Relaxed structures: SrSi

Films of SrSi with (100) faces were cut to different thicknesses. Each has the bulk's composition, and bare surfaces. The in-plane lattice was held at the bulk's, and all atoms relaxed.

The (100) surface of SrSi (Cmcm), 4.8 Å film, relaxed in PBE (VASP):
8
Lattice="4.048 0 0 0 11.3979 0 0 0 15.4056" pbc="T T F"
Sr 3.036 2.032 6.104
Sr 1.012 9.366 6.104
Si 3.036 5.044 7.374
Si 1.012 6.354 7.374
Si 1.012 0.655 8.032
Si 3.036 10.743 8.032
Sr 1.012 3.667 9.302
Sr 3.036 7.731 9.302

The (100) surface of SrSi (Cmcm), 7.2 Å film, relaxed in PBE (VASP):
12
Lattice="4.048 0 0 0 11.3979 0 0 0 17.8112" pbc="T T F"
Sr 3.036 1.724 6.497
Sr 1.012 9.674 6.497
Si 3.036 5.04 6.607
Si 1.012 6.358 6.607
Si 1.012 0.733 8.906
Sr 1.012 4.052 8.906
Sr 3.036 7.346 8.906
Si 3.036 10.665 8.906
Si 3.036 5.04 11.205
Si 1.012 6.358 11.205
Sr 3.036 1.724 11.315
Sr 1.012 9.674 11.315

The (100) surface of SrSi (Cmcm), 9.6 Å film, relaxed in PBE (VASP):
16
Lattice="4.048 0 0 0 11.3979 0 0 0 20.2168" pbc="T T F"
Sr 3.036 1.762 6.365
Sr 1.012 9.636 6.365
Si 3.036 5.04 6.757
Si 1.012 6.358 6.757
Si 1.012 0.73 8.692
Si 3.036 10.668 8.692
Sr 1.012 4.092 9.062
Sr 3.036 7.306 9.062
Sr 3.036 1.607 11.155
Sr 1.012 9.791 11.155
Si 3.036 4.969 11.525
Si 1.012 6.429 11.525
Si 1.012 0.659 13.46
Si 3.036 10.739 13.46
Sr 1.012 3.937 13.852
Sr 3.036 7.461 13.852
